Magnetic moments of EuCrAl3 (P63/mmc)

The starting structure is that of PrVGe3 (P63/mmc), with Pr replaced by Eu, Ge replaced by Al, and V replaced by Cr.

Method
VASP relaxed the atoms and the lattice in PBE+U, with PBE PAW potentials (Al, Cr_pv, Eu), a 520 eV cutoff, Gaussian smearing of 0.1 eV, U = 6 eV on Eu f and 5×5×5 k-points along the computed cell's own vectors. The spins are collinear and spin–orbit coupling is left out, so no moment has an orbital part. An atom's moment is the part within a sphere round it, so the atoms' moments needn't add up to the cell's. In a test, a search of spin orders like the one below ended with antiparallel spins for three in four known antiferromagnets, and with parallel ones for seven in eight ferromagnets.

Computing times, on virtual CPUs of a shared server
Method | k-points | Work | Runs | Total CPU time
PBE+U (VASP) | 5×5×5 | 1 cell of 10 atoms, relaxed | 6 | 62 min
A total includes any relaxation, mostly from another method's geometry, and further runs for band edges, spin states, other properties or references, whose cells and meshes can differ.

A machine-learned potential finds that the relaxed structure, once disturbed, distorts and gains about 8 meV per atom or more. The PBE+U formation energy is against the pure elements, each relaxed by the same method, and has no fitted corrections. In a test on known compounds, such values lay typically 0.05 eV per atom from measured enthalpies, and over 0.18 in one case of ten. It doesn't show whether the crystal is stable against other compounds.

Results
Net spin moment of the 10-atom cell: PBE+U gives 0.00 μB
Formation energy: PBE+U gives −0.056 eV/atom
Volume: PBE+U gives 19.57 Å³ per atom

In PBE+U the state given has antiparallel spins that cancel, and no gap or one of under 0.1 eV. Its spins started with sizes of 7 μB on Eu. The crystal was first relaxed from a start with the spin of Eu opposed to those of the 3d metals, and two other patterns of signs were then tried at that geometry. The lower lay 15 meV per atom of Eu below the first state, so it was relaxed in its turn and is the one given. The first had antiparallel spins that don't cancel, with a net moment of 13.85 μB for this cell. An order that wasn't tried may lie lower. The relaxation kept the symmetry of the atoms and their starting spins. Any distortions of under 0.02 Å were then averaged out.

Structure
The crystal is hexagonal (P63/mmc). Its 10-atom cell in POSCAR format:
EuCrAl3
1.0
6.448 0 0
-3.224 5.5841 0
0 0 5.4355
Al Cr Eu
6 2 2
Direct
0.1847 0.3694 0.75
0.1847 0.8153 0.75
0.6306 0.8153 0.75
0.3694 0.1847 0.25
0.8153 0.1847 0.25
0.8153 0.6306 0.25
0 0 0.5
0 0 0
0.6667 0.3333 0.75
0.3333 0.6667 0.25

Spin moments in μB, in the same order of atoms:
PBE+U: 0.00 0.00 0.00 0.00 0.00 0.00 0.00 0.00 6.70 −6.70